Relaxed structures: RhZn

Films of RhZn with (110) faces were cut to different thicknesses. Each has the bulk's composition, and bare surfaces. The in-plane lattice was held at the bulk's, and all atoms relaxed.

RhZn (Pm-3m), relaxed in r2SCAN:
{"group": "Pm-3m", "cell": {"a": 2.985}, "sites": [["Rh", "1a", 0, 0, 0], ["Zn", "1b", 0.5, 0.5, 0.5]]}

RhZn (Pm-3m), relaxed in r2SCAN+SOC:
{"group": "Pm-3m", "cell": {"a": 2.985}, "sites": [["Rh", "1a", 0, 0, 0], ["Zn", "1b", 0.5, 0.5, 0.5]]}

The (110) surface of RhZn (Pm-3m), 6.3 Å film, relaxed in r2SCAN:
6
Lattice="2.9851 0 0 0 4.2215 0 0 0 17.2029" pbc="T T F"
Zn 1.493 0 6.445
Rh 0 2.111 6.571
Rh 0 0 8.601
Zn 1.493 2.111 8.601
Rh 0 2.111 10.632
Zn 1.493 0 10.758

The (110) surface of RhZn (Pm-3m), 6.3 Å film, relaxed in PBEsol:
6
Lattice="2.9728 0 0 0 4.2042 0 0 0 17.2029" pbc="T T F"
Zn 1.486 0 6.44
Rh 0 2.102 6.585
Rh 0 0 8.601
Zn 1.486 2.102 8.601
Rh 0 2.102 10.618
Zn 1.486 0 10.763

The (110) surface of RhZn (Pm-3m), 6.3 Å film, relaxed in r2SCAN+SOC:
6
Lattice="2.9853 0 0 0 4.2218 0 0 0 17.2029" pbc="T T F"
Zn 1.493 0 6.445
Rh 0 2.111 6.57
Rh 0 0 8.601
Zn 1.493 2.111 8.601
Rh 0 2.111 10.633
Zn 1.493 0 10.757

The (110) surface of RhZn (Pm-3m), 10.5 Å film, relaxed in r2SCAN:
10
Lattice="2.9851 0 0 0 4.2215 0 0 0 21.4058" pbc="T T F"
Zn 1.493 0 6.44
Rh 0 2.111 6.561
Rh 0 0 8.588
Zn 1.493 2.111 8.611
Zn 1.493 0 10.703
Rh 0 2.111 10.703
Rh 0 0 12.817
Zn 1.493 2.111 12.795
Rh 0 2.111 14.845
Zn 1.493 0 14.966

The (110) surface of RhZn (Pm-3m), 10.5 Å film, relaxed in PBEsol:
10
Lattice="2.9728 0 0 0 4.2042 0 0 0 21.4058" pbc="T T F"
Zn 1.486 0 6.439
Rh 0 2.102 6.587
Rh 0 0 8.59
Zn 1.486 2.102 8.626
Zn 1.486 0 10.703
Rh 0 2.102 10.703
Rh 0 0 12.815
Zn 1.486 2.102 12.78
Rh 0 2.102 14.819
Zn 1.486 0 14.967

The (110) surface of RhZn (Pm-3m), 10.5 Å film, relaxed in r2SCAN+SOC:
10
Lattice="2.9853 0 0 0 4.2218 0 0 0 21.4058" pbc="T T F"
Zn 1.493 0 6.438
Rh 0 2.111 6.561
Rh 0 0 8.588
Zn 1.493 2.111 8.612
Zn 1.493 0 10.703
Rh 0 2.111 10.703
Rh 0 0 12.818
Zn 1.493 2.111 12.794
Rh 0 2.111 14.845
Zn 1.493 0 14.968

The (110) surface of RhZn (Pm-3m), 14.7 Å film, relaxed in r2SCAN:
14
Lattice="2.9851 0 0 0 4.2215 0 0 0 25.6088" pbc="T T F"
Zn 1.493 0 6.42
Rh 0 2.111 6.556
Rh 0 0 8.567
Zn 1.493 2.111 8.608
Zn 1.493 0 10.688
Rh 0 2.111 10.692
Rh 0 0 12.804
Zn 1.493 2.111 12.804
Zn 1.493 0 14.921
Rh 0 2.111 14.917
Rh 0 0 17.042
Zn 1.493 2.111 17.001
Rh 0 2.111 19.052
Zn 1.493 0 19.189

The (110) surface of RhZn (Pm-3m), 14.7 Å film, relaxed in PBEsol:
14
Lattice="2.9728 0 0 0 4.2042 0 0 0 25.6088" pbc="T T F"
Zn 1.486 0 6.424
Rh 0 2.102 6.594
Rh 0 0 8.574
Zn 1.486 2.102 8.634
Zn 1.486 0 10.691
Rh 0 2.102 10.706
Rh 0 0 12.804
Zn 1.486 2.102 12.804
Zn 1.486 0 14.917
Rh 0 2.102 14.903
Rh 0 0 17.034
Zn 1.486 2.102 16.974
Rh 0 2.102 19.015
Zn 1.486 0 19.184

The (110) surface of RhZn (Pm-3m), 14.7 Å film, relaxed in r2SCAN+SOC:
14
Lattice="2.9853 0 0 0 4.2218 0 0 0 25.6088" pbc="T T F"
Zn 1.493 0 6.419
Rh 0 2.111 6.556
Rh 0 0 8.566
Zn 1.493 2.111 8.608
Zn 1.493 0 10.687
Rh 0 2.111 10.693
Rh 0 0 12.804
Zn 1.493 2.111 12.804
Zn 1.493 0 14.922
Rh 0 2.111 14.916
Rh 0 0 17.043
Zn 1.493 2.111 17.001
Rh 0 2.111 19.052
Zn 1.493 0 19.19

The (110) surface of RhZn (Pm-3m), 18.9 Å film, relaxed in r2SCAN:
18
Lattice="2.9851 0 0 0 4.2215 0 0 0 29.8117" pbc="T T F"
Zn 1.493 0 6.409
Rh 0 2.111 6.551
Rh 0 0 8.553
Zn 1.493 2.111 8.603
Zn 1.493 0 10.672
Rh 0 2.111 10.691
Rh 0 0 12.785
Zn 1.493 2.111 12.801
Zn 1.493 0 14.906
Rh 0 2.111 14.906
Rh 0 0 17.026
Zn 1.493 2.111 17.011
Zn 1.493 0 19.14
Rh 0 2.111 19.12
Zn 1.493 2.111 21.208
Rh 0 0 21.258
Rh 0 2.111 23.261
Zn 1.493 0 23.403

The (110) surface of RhZn (Pm-3m), 18.9 Å film, relaxed in PBEsol:
18
Lattice="2.9728 0 0 0 4.2042 0 0 0 29.8117" pbc="T T F"
Zn 1.486 0 6.419
Rh 0 2.102 6.599
Rh 0 0 8.567
Zn 1.486 2.102 8.642
Zn 1.486 0 10.681
Rh 0 2.102 10.718
Rh 0 0 12.79
Zn 1.486 2.102 12.814
Zn 1.486 0 14.906
Rh 0 2.102 14.906
Rh 0 0 17.022
Zn 1.486 2.102 16.997
Zn 1.486 0 19.131
Rh 0 2.102 19.094
Rh 0 0 21.245
Zn 1.486 2.102 21.169
Rh 0 2.102 23.213
Zn 1.486 0 23.393

The (110) surface of RhZn (Pm-3m), 18.9 Å film, relaxed in r2SCAN+SOC:
18
Lattice="2.9853 0 0 0 4.2218 0 0 0 29.8117" pbc="T T F"
Zn 1.493 0 6.407
Rh 0 2.111 6.551
Rh 0 0 8.552
Zn 1.493 2.111 8.604
Zn 1.493 0 10.671
Rh 0 2.111 10.692
Rh 0 0 12.785
Zn 1.493 2.111 12.801
Zn 1.493 0 14.906
Rh 0 2.111 14.906
Rh 0 0 17.027
Zn 1.493 2.111 17.01
Zn 1.493 0 19.14
Rh 0 2.111 19.12
Zn 1.493 2.111 21.208
Rh 0 0 21.259
Rh 0 2.111 23.261
Zn 1.493 0 23.405
